Relaxed structures: ReSeTe

In a sheet of ReSeTe, one Se atom in 12 (site 1 of 2) was replaced by S, As or Sb. All runs used one cell of 36 atoms, in which the atoms and the in-plane lattice relaxed.

A sheet of ReSeTe, relaxed in r2SCAN:
36
Lattice="10.326 6.1832 0 -10.215 6.191 0 0 0 16.8214" pbc="T T F"
Se -0.9 3.435 6.533
Se -4.268 9.624 6.533
Se 2.579 9.621 6.533
Se -4.2 3.728 6.781
Se 2.647 3.726 6.781
Se -0.721 9.914 6.781
Te -6.007 6.576 6.876
Te 0.84 6.574 6.876
Te 7.687 6.571 6.876
Te 0.93 0.58 7.037
Te -2.438 6.768 7.037
Te 4.409 6.765 7.037
Re -6.203 4.167 8.33
Re 0.644 4.165 8.33
Re -2.724 10.353 8.33
Re -1.075 1.87 8.44
Re -2.293 4.318 8.381
Re 4.554 4.316 8.381
Re -4.443 8.059 8.44
Re 2.404 8.056 8.44
Re 1.186 10.504 8.381
Re 2.835 2.021 8.492
Re -0.533 8.209 8.492
Re 6.314 8.207 8.492
Te -4.298 5.609 9.784
Te 2.549 5.606 9.784
Te -0.819 11.795 9.784
Te -7.576 5.803 9.946
Te -0.729 5.801 9.946
Te 6.118 5.798 9.946
Se 0.832 2.46 10.04
Se -2.536 8.648 10.04
Se 4.311 8.646 10.04
Se -2.468 2.753 10.288
Se 4.379 2.751 10.288
Se 1.011 8.939 10.288

A sheet of ReSeTe, relaxed in HISS+SOC:
36
Lattice="10.2212 6.1175 0 -10.1084 6.1203 0 0 0 16.8214" pbc="T T F"
Se -0.895 3.387 6.547
Se -4.227 9.506 6.547
Se 2.55 9.505 6.547
Se -4.152 3.691 6.797
Se 2.625 3.691 6.797
Se -0.707 9.81 6.797
Te -5.942 6.496 6.893
Te 0.835 6.495 6.893
Te 7.611 6.494 6.893
Te 0.925 0.58 7.057
Te -2.407 6.7 7.057
Te 4.37 6.699 7.057
Re -6.14 4.115 8.327
Re 0.637 4.114 8.327
Re -2.695 10.233 8.327
Re -1.065 1.847 8.442
Re -2.267 4.272 8.379
Re 4.509 4.272 8.379
Re -4.397 7.966 8.442
Re 2.38 7.965 8.442
Re 1.178 10.391 8.379
Re 2.808 2.005 8.494
Re -0.524 8.124 8.494
Re 6.253 8.123 8.494
Te -4.257 5.539 9.764
Te 2.519 5.538 9.764
Te -0.812 11.657 9.764
Te -7.499 5.744 9.929
Te -0.722 5.743 9.929
Te 6.054 5.742 9.929
Se 0.82 2.428 10.024
Se -2.512 8.547 10.024
Se 4.265 8.546 10.024
Se -2.437 2.732 10.274
Se 4.339 2.731 10.274
Se 1.008 8.851 10.274

S substituting for Se (site 1 of 2) in a sheet of ReSeTe, 1 in 12, relaxed in r2SCAN:
36
Lattice="10.3133 6.1777 0 -10.2035 6.1873 0 0 0 16.8214" pbc="T T F"
Se -4.266 9.618 6.519
Se 2.578 9.613 6.518
S -0.903 3.429 6.713
Se -4.175 3.724 6.778
Se 2.624 3.719 6.778
Se -0.722 9.905 6.766
Te -6.003 6.572 6.865
Te 0.83 6.556 6.87
Te 7.687 6.581 6.87
Te 0.922 0.59 7.029
Te -2.432 6.753 7.03
Te 4.408 6.761 7.026
Re -6.19 4.164 8.316
Re 0.626 4.155 8.346
Re -2.721 10.348 8.315
Re -2.28 4.311 8.398
Re 4.545 4.313 8.369
Re 2.401 8.048 8.425
Re -4.438 8.053 8.428
Re 1.184 10.497 8.367
Re -1.071 1.876 8.459
Re 2.831 2.019 8.488
Re -0.533 8.204 8.481
Re 6.307 8.202 8.493
Te -4.298 5.611 9.779
Te 2.549 5.606 9.779
Te -0.818 11.778 9.78
Te -7.566 5.796 9.935
Te 6.109 5.79 9.936
Te -0.728 5.806 9.958
Se -2.534 8.646 10.027
Se 4.301 8.641 10.031
Se 0.839 2.453 10.056
Se 4.378 2.75 10.279
Se -2.474 2.75 10.305
Se 1.011 8.934 10.274

S substituting for Se (site 1 of 2) in a sheet of ReSeTe, 1 in 12, relaxed in PBEsol:
36
Lattice="10.216 6.1345 0 -10.094 6.1218 0 0 0 16.8214" pbc="T T F"
Se -4.217 9.512 6.513
Se 2.559 9.515 6.512
S -0.893 3.382 6.707
Se -4.126 3.702 6.769
Se 2.607 3.704 6.77
Se -0.699 9.833 6.757
Te -5.941 6.492 6.874
Te 0.826 6.484 6.879
Te 7.612 6.514 6.88
Te 0.915 0.591 7.039
Te -2.399 6.697 7.04
Te 4.373 6.712 7.036
Re -6.12 4.11 8.312
Re 0.63 4.108 8.34
Re -2.679 10.243 8.311
Re -2.251 4.276 8.392
Re 4.507 4.285 8.365
Re -4.388 7.972 8.432
Re 2.382 7.975 8.429
Re 1.186 10.411 8.362
Re -1.061 1.851 8.463
Re 2.8 2.015 8.493
Re -0.523 8.142 8.485
Re 6.249 8.147 8.497
Te -4.251 5.551 9.77
Te 2.528 5.555 9.769
Te -0.799 11.667 9.77
Te -7.48 5.752 9.927
Te -0.71 5.77 9.947
Te 6.058 5.761 9.928
Se -2.504 8.552 10.036
Se 4.261 8.554 10.04
Se 0.829 2.417 10.065
Se -2.442 2.74 10.311
Se 4.341 2.747 10.285
Se 1.014 8.873 10.28

S substituting for Se (site 1 of 2) in a sheet of ReSeTe, 1 in 12, relaxed in HSE06:
36
Lattice="10.2384 6.1373 0 -10.1237 6.1373 0 0 0 16.8214" pbc="T T F"
Se -4.234 9.534 6.525
Se 2.559 9.533 6.524
S -0.898 3.393 6.716
Se -4.138 3.699 6.782
Se 2.611 3.698 6.783
Se -0.707 9.837 6.77
Te -5.957 6.513 6.88
Te 0.826 6.5 6.885
Te 7.631 6.527 6.886
Te 0.917 0.592 7.043
Te -2.408 6.708 7.045
Te 4.38 6.719 7.04
Re -6.141 4.124 8.313
Re 0.626 4.118 8.342
Re -2.695 10.265 8.312
Re -2.26 4.282 8.394
Re 4.514 4.287 8.366
Re -4.403 7.989 8.431
Re 2.385 7.987 8.428
Re 1.182 10.424 8.364
Re -1.064 1.858 8.462
Re 2.809 2.012 8.492
Re -0.527 8.15 8.484
Re 6.262 8.151 8.496
Te -4.265 5.562 9.765
Te 2.53 5.561 9.765
Te -0.809 11.686 9.766
Te -7.505 5.758 9.92
Te -0.718 5.772 9.942
Te 6.067 5.759 9.922
Se -2.515 8.577 10.022
Se 4.268 8.575 10.027
Se 0.83 2.431 10.052
Se -2.45 2.74 10.299
Se 4.351 2.743 10.273
Se 1.013 8.881 10.268

S substituting for Se (site 1 of 2) in a sheet of ReSeTe, 1 in 12, relaxed in HISS+SOC:
36
Lattice="10.2092 6.1116 0 -10.0975 6.116 0 0 0 16.8214" pbc="T T F"
Se -4.226 9.499 6.533
Se 2.548 9.496 6.532
S -0.898 3.38 6.723
Se -4.128 3.684 6.794
Se 2.603 3.681 6.794
Se -0.708 9.798 6.782
Te -5.938 6.491 6.881
Te 0.826 6.477 6.886
Te 7.612 6.502 6.887
Te 4.369 6.694 7.048
Te 0.917 0.591 7.05
Te -2.401 6.685 7.052
Re -6.129 4.111 8.312
Re 0.619 4.104 8.341
Re -2.693 10.228 8.311
Re -2.255 4.265 8.395
Re 4.501 4.268 8.367
Re -4.393 7.961 8.43
Re 2.376 7.957 8.427
Re 1.176 10.383 8.365
Re -1.061 1.852 8.461
Re 2.804 2.002 8.493
Re -0.523 8.118 8.486
Re 6.247 8.117 8.498
Te -4.257 5.54 9.758
Te 2.519 5.538 9.757
Te -0.811 11.64 9.759
Te -7.489 5.736 9.918
Te -0.721 5.748 9.94
Te 6.046 5.734 9.92
Se 0.827 2.423 10.04
Se -2.51 8.546 10.011
Se 4.255 8.542 10.015
Se -2.443 2.73 10.292
Se 4.339 2.731 10.266
Se 1.009 8.846 10.261

As substituting for Se (site 1 of 2) in a sheet of ReSeTe, 1 in 12, relaxed in r2SCAN:
36
Lattice="10.342 6.1552 0 -10.2325 6.1657 0 0 0 16.8214" pbc="T T F"
As -0.894 3.463 6.513
Se -4.27 9.594 6.521
Se 2.574 9.579 6.515
Se -4.205 3.718 6.77
Se 2.654 3.705 6.772
Se -0.729 9.874 6.769
Te 0.843 6.517 6.867
Te -6.029 6.558 6.872
Te 7.72 6.61 6.885
Te -2.447 6.718 7.026
Te 4.423 6.74 7.033
Te 0.922 0.601 7.053
Re -6.218 4.144 8.311
Re 0.679 4.102 8.32
Re -2.727 10.312 8.318
Re -2.33 4.269 8.383
Re 4.567 4.298 8.376
Re -4.449 8.027 8.433
Re 2.404 8.019 8.431
Re 1.179 10.452 8.368
Re -1.061 1.896 8.491
Re 2.838 2.022 8.512
Re -0.538 8.161 8.477
Re 6.306 8.197 8.523
Te -4.324 5.597 9.788
Te 2.563 5.591 9.788
Te -0.82 11.733 9.795
Te -0.725 5.739 9.943
Te -7.589 5.769 9.938
Te 6.131 5.773 9.944
Se -2.535 8.605 10.023
Se 4.298 8.615 10.046
Se 0.852 2.43 10.082
Se -2.493 2.727 10.333
Se 4.403 2.74 10.293
Se 0.999 8.886 10.276

As substituting for Se (site 1 of 2) in a sheet of ReSeTe, 1 in 12, relaxed in PBEsol:
36
Lattice="10.1786 6.1186 0 -10.0651 6.1194 0 0 0 16.8214" pbc="T T F"
As -0.884 3.384 6.505
Se -4.207 9.497 6.508
Se 2.542 9.496 6.507
Se -0.71 9.805 6.746
Se -4.106 3.688 6.759
Se 2.591 3.687 6.759
Te -5.926 6.49 6.876
Te 0.822 6.461 6.887
Te 7.599 6.524 6.886
Te 0.901 0.591 7.039
Te -2.396 6.663 7.029
Te 4.357 6.691 7.029
Re -6.102 4.106 8.306
Re 0.65 4.091 8.338
Re -2.673 10.225 8.305
Re -2.262 4.259 8.391
Re 4.487 4.27 8.36
Re -4.373 7.97 8.441
Re 2.375 7.969 8.441
Re 1.164 10.385 8.356
Re -1.058 1.861 8.49
Re 2.785 2.013 8.508
Re -0.534 8.124 8.492
Re 6.214 8.14 8.518
Te -4.246 5.563 9.79
Te 2.523 5.562 9.791
Te -0.807 11.659 9.794
Te -7.463 5.746 9.925
Te 6.039 5.748 9.928
Te -0.71 5.745 9.958
Se -2.497 8.549 10.048
Se 0.829 2.415 10.092
Se 4.241 8.557 10.06
Se -2.447 2.742 10.339
Se 4.327 2.748 10.296
Se 0.998 8.859 10.287

As substituting for Se (site 1 of 2) in a sheet of ReSeTe, 1 in 12, relaxed in HSE06:
36
Lattice="10.2663 6.1144 0 -10.151 6.1138 0 0 0 16.8214" pbc="T T F"
As -0.888 3.427 6.516
Se -4.237 9.508 6.526
Se 2.555 9.498 6.521
Se -4.167 3.691 6.775
Se 2.643 3.684 6.776
Se -0.714 9.805 6.771
Te -5.981 6.496 6.886
Te 0.839 6.458 6.88
Te 7.664 6.557 6.902
Te -2.422 6.669 7.039
Te 4.396 6.697 7.048
Te 0.917 0.606 7.069
Re -6.168 4.103 8.309
Re 0.682 4.065 8.318
Re -2.699 10.227 8.313
Re -2.311 4.239 8.383
Re 4.537 4.272 8.373
Re -4.412 7.96 8.434
Re 2.388 7.956 8.432
Re 1.177 10.38 8.364
Re -1.054 1.878 8.497
Re 2.817 2.014 8.516
Re -0.531 8.106 8.478
Re 6.259 8.144 8.528
Te -4.292 5.546 9.773
Te 2.545 5.544 9.773
Te -0.811 11.64 9.78
Te -7.527 5.729 9.925
Te -0.715 5.705 9.927
Te 6.088 5.741 9.931
Se -2.515 8.533 10.017
Se 4.262 8.546 10.043
Se 0.846 2.405 10.079
Se -2.471 2.716 10.329
Se 4.378 2.731 10.287
Se 0.999 8.831 10.268

Sb substituting for Se (site 1 of 2) in a sheet of ReSeTe, 1 in 12, relaxed in r2SCAN:
36
Lattice="10.3598 6.165 0 -10.2472 6.171 0 0 0 16.8214" pbc="T T F"
Sb -0.887 3.466 6.26
Se -4.271 9.601 6.539
Se 2.579 9.592 6.535
Se -4.235 3.721 6.776
Se 2.685 3.716 6.778
Se -0.728 9.889 6.787
Te 0.858 6.541 6.872
Te -6.034 6.562 6.887
Te 7.722 6.605 6.894
Te -2.453 6.737 7.033
Te 4.427 6.747 7.049
Te 0.93 0.596 7.071
Re -6.235 4.149 8.331
Re 0.702 4.118 8.301
Re -2.73 10.32 8.336
Re -2.346 4.279 8.365
Re 4.582 4.302 8.393
Re -4.455 8.033 8.447
Re 2.41 8.031 8.449
Re 1.182 10.464 8.385
Re -1.07 1.891 8.474
Re 2.844 2.026 8.518
Re -0.537 8.169 8.487
Re 6.317 8.205 8.523
Te -4.325 5.596 9.795
Te 2.565 5.592 9.795
Te -0.821 11.753 9.803
Te -0.725 5.738 9.926
Te -7.603 5.78 9.952
Te 6.144 5.784 9.957
Se -2.537 8.609 10.036
Se 0.845 2.441 10.063
Se 4.311 8.623 10.058
Se -2.491 2.736 10.316
Se 4.407 2.741 10.305
Se 0.998 8.894 10.29

Sb substituting for Se (site 1 of 2) in a sheet of ReSeTe, 1 in 12, relaxed in PBEsol:
36
Lattice="10.2575 6.1213 0 -10.1319 6.1035 0 0 0 16.8214" pbc="T T F"
Sb -0.877 3.411 6.253
Se -4.22 9.492 6.53
Se 2.56 9.491 6.526
Se -4.173 3.697 6.768
Se 2.661 3.7 6.769
Se -0.703 9.814 6.775
Te -5.967 6.48 6.895
Te 0.85 6.464 6.882
Te 7.647 6.54 6.902
Te -2.416 6.677 7.041
Te 0.922 0.602 7.083
Te 4.39 6.696 7.058
Re -6.159 4.092 8.325
Re 0.697 4.07 8.305
Re -2.685 10.212 8.327
Re -2.306 4.247 8.364
Re 4.54 4.273 8.387
Re 1.184 10.376 8.378
Re -1.062 1.867 8.483
Re 2.813 2.024 8.522
Re -4.401 7.949 8.45
Re 2.391 7.956 8.452
Re -0.526 8.108 8.49
Re 6.257 8.149 8.527
Te -4.274 5.533 9.784
Te 2.542 5.539 9.785
Te -0.802 11.641 9.793
Te -7.511 5.733 9.942
Te -0.708 5.704 9.924
Te 6.092 5.753 9.946
Se -2.505 8.514 10.043
Se 0.834 2.404 10.075
Se 4.27 8.536 10.066
Se -2.46 2.73 10.324
Se 4.369 2.738 10.311
Se 1.001 8.834 10.296

Sb substituting for Se (site 1 of 2) in a sheet of ReSeTe, 1 in 12, relaxed in HSE06:
36
Lattice="10.2814 6.1242 0 -10.1637 6.1201 0 0 0 16.8214" pbc="T T F"
Sb -0.879 3.432 6.265
Se -4.238 9.516 6.543
Se 2.559 9.511 6.54
Se -4.194 3.695 6.78
Se 2.67 3.695 6.783
Se -0.713 9.82 6.788
Te -5.985 6.501 6.901
Te 0.852 6.482 6.885
Te 7.663 6.551 6.909
Te -2.428 6.688 7.046
Te 0.926 0.601 7.086
Te 4.397 6.704 7.063
Re -6.182 4.109 8.328
Re 0.7 4.082 8.302
Re -2.701 10.236 8.33
Re -2.324 4.249 8.366
Re 4.55 4.276 8.39
Re -4.416 7.967 8.448
Re 1.179 10.393 8.381
Re -1.064 1.874 8.479
Re 2.824 2.018 8.521
Re 2.393 7.968 8.45
Re -0.531 8.116 8.487
Re 6.269 8.152 8.527
Te -4.291 5.546 9.781
Te 2.545 5.546 9.78
Te -0.812 11.662 9.788
Te -7.539 5.742 9.939
Te -0.716 5.706 9.914
Te 6.1 5.752 9.943
Se -2.516 8.54 10.031
Se 0.837 2.416 10.061
Se 4.274 8.555 10.053
Se -2.469 2.725 10.313
Se 4.381 2.733 10.298
Se 0.997 8.841 10.282
